Relaxed structures: Ti5Cu3

In Ti5Cu3, one Ti atom in 20 (site 2 of 3) was replaced by Mg or Nb. All runs used one cell of 32 atoms, in which the atoms and the lattice relaxed.

Ti5Cu3 (P4/mmm), relaxed in PBEsol:
{"group": "P4/mmm", "cell": {"a": 2.87, "c": 14.173}, "sites": [["Cu", "1b", 0, 0, 0.5], ["Cu", "2h", 0.5, 0.5, 0.1211], ["Ti", "1a", 0, 0, 0], ["Ti", "2g", 0, 0, 0.2438], ["Ti", "2h", 0.5, 0.5, 0.3775]]}

Ti5Cu3 (P4/mmm), relaxed in r2SCAN+rVV10:
{"group": "P4/mmm", "cell": {"a": 2.886, "c": 14.223}, "sites": [["Cu", "1b", 0, 0, 0.5], ["Cu", "2h", 0.5, 0.5, 0.1204], ["Ti", "1a", 0, 0, 0], ["Ti", "2g", 0, 0, 0.2433], ["Ti", "2h", 0.5, 0.5, 0.3776]]}

Ti5Cu3 (P4/mmm), relaxed in HSE06:
{"group": "P4/mmm", "cell": {"a": 2.889, "c": 14.461}, "sites": [["Cu", "1b", 0, 0, 0.5], ["Cu", "2h", 0.5, 0.5, 0.1201], ["Ti", "1a", 0, 0, 0], ["Ti", "2g", 0, 0, 0.2459], ["Ti", "2h", 0.5, 0.5, 0.3759]]}

Ti5Cu3 (P4/mmm), relaxed in HSE12:
{"group": "P4/mmm", "cell": {"a": 2.885, "c": 14.463}, "sites": [["Cu", "1b", 0, 0, 0.5], ["Cu", "2h", 0.5, 0.5, 0.1197], ["Ti", "1a", 0, 0, 0], ["Ti", "2g", 0, 0, 0.2461], ["Ti", "2h", 0.5, 0.5, 0.3755]]}

Mg substituting for Ti (site 2 of 3) in Ti5Cu3 (P4/mmm), 1 in 20, relaxed in r2SCAN:
{"group": "I4mm", "cell": {"a": 5.798, "c": 28.574}, "sites": [["Cu", "2a", 0, 0, 0.2505], ["Cu", "2a", 0, 0, 0.7502], ["Cu", "4b", 0, 0.5, 0.2514], ["Cu", "8c", 0.2391, 0.2391, 0.5596], ["Cu", "8c", 0.2459, 0.2459, 0.9396], ["Mg", "2a", 0, 0, 0.1157], ["Ti", "2a", 0, 0, 0.0028], ["Ti", "2a", 0, 0, 0.379], ["Ti", "2a", 0, 0, 0.499], ["Ti", "2a", 0, 0, 0.6233], ["Ti", "2a", 0, 0, 0.8783], ["Ti", "4b", 0, 0.5, 0.1211], ["Ti", "4b", 0, 0.5, 0.3783], ["Ti", "4b", 0, 0.5, 0.4987], ["Ti", "8c", 0.2497, 0.2497, 0.3118], ["Ti", "8c", 0.2498, 0.2498, 0.6895]]}

Mg substituting for Ti (site 2 of 3) in Ti5Cu3 (P4/mmm), 1 in 20, relaxed in PBEsol:
{"group": "I4mm", "cell": {"a": 5.742, "c": 28.459}, "sites": [["Cu", "2a", 0, 0, 0.25], ["Cu", "2a", 0, 0, 0.7507], ["Cu", "4b", 0, 0.5, 0.2513], ["Cu", "8c", 0.2387, 0.2387, 0.5599], ["Cu", "8c", 0.2452, 0.2452, 0.9393], ["Mg", "2a", 0, 0, 0.1158], ["Ti", "2a", 0, 0, 0.0026], ["Ti", "2a", 0, 0, 0.379], ["Ti", "2a", 0, 0, 0.4987], ["Ti", "2a", 0, 0, 0.6235], ["Ti", "2a", 0, 0, 0.8777], ["Ti", "4b", 0, 0.5, 0.1217], ["Ti", "4b", 0, 0.5, 0.3781], ["Ti", "4b", 0, 0.5, 0.4987], ["Ti", "8c", 0.2492, 0.2492, 0.3118], ["Ti", "8c", 0.2496, 0.2496, 0.6896]]}

Mg substituting for Ti (site 2 of 3) in Ti5Cu3 (P4/mmm), 1 in 20, relaxed in r2SCAN+rVV10:
{"group": "I4mm", "cell": {"a": 5.78, "c": 28.477}, "sites": [["Cu", "2a", 0, 0, 0.2506], ["Cu", "2a", 0, 0, 0.7502], ["Cu", "4b", 0, 0.5, 0.2513], ["Cu", "8c", 0.2392, 0.2392, 0.5596], ["Cu", "8c", 0.2459, 0.2459, 0.9396], ["Mg", "2a", 0, 0, 0.1157], ["Ti", "2a", 0, 0, 0.0028], ["Ti", "2a", 0, 0, 0.379], ["Ti", "2a", 0, 0, 0.499], ["Ti", "2a", 0, 0, 0.6232], ["Ti", "2a", 0, 0, 0.8784], ["Ti", "4b", 0, 0.5, 0.121], ["Ti", "4b", 0, 0.5, 0.3784], ["Ti", "4b", 0, 0.5, 0.4987], ["Ti", "8c", 0.2498, 0.2498, 0.3117], ["Ti", "8c", 0.2499, 0.2499, 0.6896]]}

Mg substituting for Ti (site 2 of 3) in Ti5Cu3 (P4/mmm), 1 in 20, relaxed in HSE06:
{"group": "I4mm", "cell": {"a": 5.754, "c": 29.315}, "sites": [["Cu", "2a", 0, 0, 0.25], ["Cu", "2a", 0, 0, 0.7501], ["Cu", "4b", 0, 0.5, 0.2513], ["Cu", "8c", 0.2414, 0.2414, 0.5596], ["Cu", "8c", 0.2488, 0.2488, 0.9398], ["Mg", "2a", 0, 0, 0.1172], ["Ti", "2a", 0, 0, 0.0025], ["Ti", "2a", 0, 0, 0.3775], ["Ti", "2a", 0, 0, 0.5009], ["Ti", "2a", 0, 0, 0.6243], ["Ti", "2a", 0, 0, 0.8773], ["Ti", "4b", 0, 0.5, 0.1231], ["Ti", "4b", 0, 0.5, 0.3767], ["Ti", "4b", 0, 0.5, 0.4975], ["Ti", "8c", 0.2496, 0.2496, 0.3129], ["Ti", "8c", 0.25, 0.25, 0.6885]]}

Mg substituting for Ti (site 2 of 3) in Ti5Cu3 (P4/mmm), 1 in 20, relaxed in HSE12:
{"group": "I4mm", "cell": {"a": 5.743, "c": 29.364}, "sites": [["Cu", "2a", 0, 0, 0.2499], ["Cu", "2a", 0, 0, 0.7501], ["Cu", "4b", 0, 0.5, 0.2512], ["Cu", "8c", 0.2415, 0.2415, 0.5596], ["Cu", "8c", 0.2491, 0.2491, 0.94], ["Mg", "2a", 0, 0, 0.1174], ["Ti", "2a", 0, 0, 0.0026], ["Ti", "2a", 0, 0, 0.3775], ["Ti", "2a", 0, 0, 0.5013], ["Ti", "2a", 0, 0, 0.6245], ["Ti", "2a", 0, 0, 0.8771], ["Ti", "4b", 0, 0.5, 0.1233], ["Ti", "4b", 0, 0.5, 0.3764], ["Ti", "4b", 0, 0.5, 0.4972], ["Ti", "8c", 0.2495, 0.2495, 0.3131], ["Ti", "8c", 0.2498, 0.2498, 0.1882]]}

Nb substituting for Ti (site 2 of 3) in Ti5Cu3 (P4/mmm), 1 in 20, relaxed in r2SCAN:
{"group": "I4mm", "cell": {"a": 5.804, "c": 28.498}, "sites": [["Cu", "2a", 0, 0, 0.2507], ["Cu", "2a", 0, 0, 0.7506], ["Cu", "4b", 0, 0.5, 0.2502], ["Cu", "8c", 0.2452, 0.2452, 0.5592], ["Cu", "8c", 0.2471, 0.2471, 0.9395], ["Nb", "2a", 0, 0, 0.1219], ["Ti", "2a", 0, 0, 0.0006], ["Ti", "2a", 0, 0, 0.3787], ["Ti", "2a", 0, 0, 0.4984], ["Ti", "2a", 0, 0, 0.6221], ["Ti", "2a", 0, 0, 0.8781], ["Ti", "4b", 0, 0.5, 0.1215], ["Ti", "4b", 0, 0.5, 0.3785], ["Ti", "4b", 0, 0.5, 0.4999], ["Ti", "8c", 0.2485, 0.2485, 0.6896], ["Ti", "8c", 0.2496, 0.2496, 0.3114]]}

Nb substituting for Ti (site 2 of 3) in Ti5Cu3 (P4/mmm), 1 in 20, relaxed in PBEsol:
{"group": "I4mm", "cell": {"a": 5.743, "c": 28.431}, "sites": [["Cu", "2a", 0, 0, 0.2509], ["Cu", "2a", 0, 0, 0.7508], ["Cu", "4b", 0, 0.5, 0.2504], ["Cu", "8c", 0.2441, 0.2441, 0.5594], ["Cu", "8c", 0.2466, 0.2466, 0.9391], ["Nb", "2a", 0, 0, 0.1216], ["Ti", "2a", 0, 0, 0.0009], ["Ti", "2a", 0, 0, 0.3786], ["Ti", "2a", 0, 0, 0.4981], ["Ti", "2a", 0, 0, 0.6226], ["Ti", "2a", 0, 0, 0.8778], ["Ti", "4b", 0, 0.5, 0.1214], ["Ti", "4b", 0, 0.5, 0.3783], ["Ti", "4b", 0, 0.5, 0.4997], ["Ti", "8c", 0.2489, 0.2489, 0.6897], ["Ti", "8c", 0.2496, 0.2496, 0.3115]]}

Nb substituting for Ti (site 2 of 3) in Ti5Cu3 (P4/mmm), 1 in 20, relaxed in r2SCAN+rVV10:
{"group": "I4mm", "cell": {"a": 5.786, "c": 28.408}, "sites": [["Cu", "2a", 0, 0, 0.2507], ["Cu", "2a", 0, 0, 0.7506], ["Cu", "4b", 0, 0.5, 0.2502], ["Cu", "8c", 0.2448, 0.2448, 0.5592], ["Cu", "8c", 0.2469, 0.2469, 0.9395], ["Nb", "2a", 0, 0, 0.1218], ["Ti", "2a", 0, 0, 0.0007], ["Ti", "2a", 0, 0, 0.3788], ["Ti", "2a", 0, 0, 0.4983], ["Ti", "2a", 0, 0, 0.6221], ["Ti", "2a", 0, 0, 0.8781], ["Ti", "4b", 0, 0.5, 0.1214], ["Ti", "4b", 0, 0.5, 0.3786], ["Ti", "4b", 0, 0.5, 0.4999], ["Ti", "8c", 0.2485, 0.2485, 0.6896], ["Ti", "8c", 0.2496, 0.2496, 0.3114]]}

Nb substituting for Ti (site 2 of 3) in Ti5Cu3 (P4/mmm), 1 in 20, relaxed in HSE06:
{"group": "I4mm", "cell": {"a": 5.798, "c": 28.818}, "sites": [["Cu", "2a", 0, 0, 0.2506], ["Cu", "2a", 0, 0, 0.7505], ["Cu", "4b", 0, 0.5, 0.2501], ["Cu", "8c", 0.2471, 0.2471, 0.5594], ["Cu", "8c", 0.2485, 0.2485, 0.9395], ["Nb", "2a", 0, 0, 0.1232], ["Ti", "2a", 0, 0, 0.0002], ["Ti", "2a", 0, 0, 0.3773], ["Ti", "2a", 0, 0, 0.4989], ["Ti", "2a", 0, 0, 0.6231], ["Ti", "2a", 0, 0, 0.8771], ["Ti", "4b", 0, 0.5, 0.1228], ["Ti", "4b", 0, 0.5, 0.3773], ["Ti", "4b", 0, 0.5, 0.4999], ["Ti", "8c", 0.2481, 0.2481, 0.6887], ["Ti", "8c", 0.2498, 0.2498, 0.3122]]}
